Relaxed structures: Ti2Sn3S5Se5

The amount of Sb in Ti2Sn3S5Se5 was varied, by putting it in place of one Sn atom (site 3 of 3) in cells of 45 and 30 atoms. In each cell the atoms and the lattice relaxed.

Sb substituting for Sn (site 3 of 3) in Ti2Sn3S5Se5 (P3m1), 11.1% Sb, spin-polarized, relaxed in PBE+D3(BJ) (VASP):
{"group": "P31m", "cell": {"a": 6.309, "c": 29.22}, "sites": [["S", "3c", 0, 0.3333, 0.053], ["S", "3c", 0, 0.3333, 0.6554], ["S", "3c", 0, 0.3335, 0.8626], ["S", "3c", 0, 0.3345, 0.2365], ["S", "3c", 0, 0.6677, 0.1468], ["Sb", "1a", 0, 0, 0.3892], ["Se", "3c", 0, 0.3362, 0.4471], ["Se", "3c", 0, 0.6626, 0.332], ["Se", "3c", 0, 0.6661, 0.5475], ["Se", "3c", 0, 0.6667, 0.9576], ["Se", "3c", 0, 0.6669, 0.7548], ["Sn", "1a", 0, 0, 0.6041], ["Sn", "1a", 0, 0, 0.8115], ["Sn", "2b", "1/3", "2/3", 0.3895], ["Sn", "2b", "1/3", "2/3", 0.6043], ["Sn", "2b", "1/3", "2/3", 0.8114], ["Ti", "1a", 0, 0, 0.0104], ["Ti", "1a", 0, 0, 0.1948], ["Ti", "2b", "1/3", "2/3", 0.0104], ["Ti", "2b", "1/3", "2/3", 0.1897]]}

Sb substituting for Sn (site 3 of 3) in Ti2Sn3S5Se5 (P3m1), 16.7% Sb, spin-polarized, relaxed in PBE+D3(BJ) (VASP):
30
Lattice="3.6454 0 0 -1.8227 3.157 0 0 0 58.3397" pbc="T T T"
Se 0 2.105 1.239
S 1.823 1.052 3.996
Sn 0 0 5.491
Se 0 2.105 7.14
S 1.823 1.052 10.036
Sn 0 0 11.532
Se 0 2.105 13.194
Se 1.823 1.052 16.039
Sb 0 0 17.787
Se 0 2.105 19.527
S 1.823 1.052 22.297
Ti 0 0 23.609
S 0 2.105 24.908
S 1.823 1.052 27.632
Ti 0 0 28.875
Se 0 2.105 30.414
S 1.823 1.052 33.166
Sn 0 0 34.661
Se 0 2.105 36.31
S 1.823 1.052 39.219
Sn 0 0 40.714
Se 0 2.105 42.365
Se 1.823 1.052 45.341
Sn 0 0 47
Se 0 2.105 48.654
S 1.823 1.052 51.455
Ti 0 0 52.764
S 0 2.105 54.064
S 1.823 1.052 56.795
Ti 0 0 58.039
